Relaxed structures: Sn3Ge5Se7Te

Shear strain was applied to Sn3Ge5Se7Te between [100] and [010]. The strain is the decrease of the right angle between them, in hundredths of a radian. Indices refer to the conventional cell of the ordered crystal (Pm). Only the atoms relaxed in the strained cells.

Sn3Ge5Se7Te (Pm), relaxed in LDA (CP2K):
{"group": "Pm", "cell": {"a": 8.711, "b": 3.963, "c": 11.066, "beta": 90.25}, "sites": [["Ge", "1a", 0.4489, 0, 0.129], ["Ge", "1a", 0.7804, 0, 0.635], ["Ge", "1b", 0.0735, 0.5, 0.8867], ["Ge", "1b", 0.1977, 0.5, 0.3647], ["Ge", "1b", 0.551, 0.5, 0.8777], ["Se", "1a", 0.0065, 0, 0.3498], ["Se", "1a", 0.2615, 0, 0.8629], ["Se", "1a", 0.4845, 0, 0.3572], ["Se", "1a", 0.7427, 0, 0.8599], ["Se", "1b", 0.2559, 0.5, 0.1412], ["Se", "1b", 0.5169, 0.5, 0.6487], ["Se", "1b", 0.7324, 0.5, 0.1387], ["Sn", "1a", 0.3048, 0, 0.6142], ["Sn", "1a", 0.9455, 0, 0.1054], ["Sn", "1b", 0.7012, 0.5, 0.3843], ["Te", "1b", 0.9965, 0.5, 0.6447]]}

Sn3Ge5Se7Te (Pm), +1.8% shear strain between [100] and [010], relaxed in rev-vdW-DF2 (VASP):
16
Lattice="8.8993 0.0801 0 -0.0364 -4.0422 0 0.0591 0.0005 -11.3844" pbc="T T T"
Sn 8.472 0.071 -10.163
Ge 4.04 0.026 -9.865
Se 6.56 -1.937 -9.788
Se 2.302 -1.979 -9.743
Se 0.058 -4.016 -7.41
Se 4.324 -3.984 -7.309
Ge 1.772 -2.009 -7.236
Sn 6.272 -1.977 -7.026
Sn 2.687 -4.012 -4.377
Ge 6.938 -3.97 -4.149
Se 4.591 -1.999 -3.992
Te 8.87 -1.961 -4.049
Se 2.31 0.003 -1.583
Se 6.641 0.032 -1.616
Ge 4.914 -1.974 -1.428
Ge 0.624 -2.006 -1.341

Sn3Ge5Se7Te (Pm), +1.8% shear strain between [100] and [010], relaxed in LDA (CP2K):
16
Lattice="8.7082 0.0785 0.0044 -0.0356 -3.963 0 0.0523 0.0005 -11.0676" pbc="T T T"
Sn 8.246 -3.887 -9.897
Ge 3.955 0.034 -9.639
Se 2.256 -1.933 -9.504
Se 6.407 -1.894 -9.528
Se 0.056 -3.93 -7.197
Se 4.216 -3.901 -7.113
Ge 1.738 -1.96 -7.031
Sn 6.119 -1.934 -6.811
Sn 2.674 0.024 -4.269
Ge 6.814 0.061 -4.036
Se 4.501 -1.965 -3.885
Te 8.678 -1.93 -3.928
Se 2.284 0.002 -1.516
Se 6.475 0.021 -1.547
Ge 0.627 -1.969 -1.255
Ge 4.787 -1.947 -1.35

Sn3Ge5Se7Te (Pm), +3.6% shear strain between [100] and [010], relaxed in rev-vdW-DF2 (VASP):
16
Lattice="8.8993 0.1602 0 -0.0727 -4.0422 0 0.0591 0.0011 -11.3844" pbc="T T T"
Sn 8.475 0.148 -10.164
Ge 4.039 0.057 -9.868
Se 6.546 -1.847 -9.785
Se 2.285 -1.931 -9.742
Se 0.025 -3.983 -7.412
Se 4.287 -3.921 -7.311
Ge 1.755 -1.989 -7.235
Sn 6.252 -1.929 -7.024
Sn 2.651 -3.987 -4.38
Ge 6.901 -3.904 -4.149
Se 4.57 -1.983 -3.988
Te 8.849 -1.907 -4.048
Se 2.308 0.001 -1.586
Se 6.641 0.057 -1.616
Ge 4.897 -1.934 -1.424
Ge 0.604 -1.996 -1.342

Sn3Ge5Se7Te (Pm), +3.6% shear strain between [100] and [010], relaxed in LDA (CP2K):
16
Lattice="8.7082 0.1571 0.0044 -0.0712 -3.963 0 0.0523 0.001 -11.0676" pbc="T T T"
Sn 8.212 -3.81 -9.899
Ge 3.956 0.069 -9.643
Se 2.24 -1.884 -9.504
Se 6.392 -1.807 -9.523
Se 0.026 -3.895 -7.2
Se 4.181 -3.841 -7.116
Ge 1.724 -1.937 -7.031
Sn 6.101 -1.886 -6.806
Sn 2.675 0.049 -4.274
Ge 6.812 0.121 -4.035
Se 4.481 -1.948 -3.881
Te 8.656 -1.88 -3.926
Se 2.282 0.003 -1.521
Se 6.473 0.041 -1.546
Ge 0.609 -1.958 -1.255
Ge 4.767 -1.914 -1.346

Sn3Ge5Se7Te (Pm), +5.4% shear strain between [100] and [010], relaxed in rev-vdW-DF2 (VASP):
16
Lattice="8.8993 0.2403 0 -0.1091 -4.0422 0 0.0591 0.0016 -11.3844" pbc="T T T"
Sn 8.473 0.226 -10.169
Ge 4.041 0.094 -9.87
Se 6.531 -1.756 -9.777
Se 2.272 -1.878 -9.741
Se -0.005 -3.945 -7.418
Se 4.253 -3.853 -7.314
Ge 1.739 -1.963 -7.235
Sn 6.233 -1.876 -7.016
Sn 2.616 -3.965 -4.388
Ge 6.863 -3.842 -4.149
Se 4.547 -1.97 -3.983
Te 8.826 -1.859 -4.045
Se 2.305 -0.006 -1.593
Se 6.637 0.078 -1.617
Ge 4.877 -1.898 -1.42
Ge 0.587 -1.989 -1.341

Sn3Ge5Se7Te (Pm), +5.4% shear strain between [100] and [010], relaxed in LDA (CP2K):
16
Lattice="8.7082 0.2356 0.0044 -0.1068 -3.963 -0.0001 0.0523 0.0016 -11.0676" pbc="T T T"
Sn 8.179 -3.731 -9.903
Ge 3.957 0.104 -9.651
Se 2.226 -1.834 -9.504
Se 6.382 -1.718 -9.514
Se 0 -3.858 -7.206
Se 4.149 -3.78 -7.123
Ge 1.712 -1.912 -7.032
Sn 6.082 -1.84 -6.799
Sn 2.568 -3.889 -4.284
Ge 6.805 0.179 -4.033
Se 4.457 -1.931 -3.873
Te 8.631 -1.832 -3.921
Se 2.28 0.004 -1.529
Se 6.466 0.061 -1.543
Ge 0.591 -1.947 -1.254
Ge 4.744 -1.881 -1.338
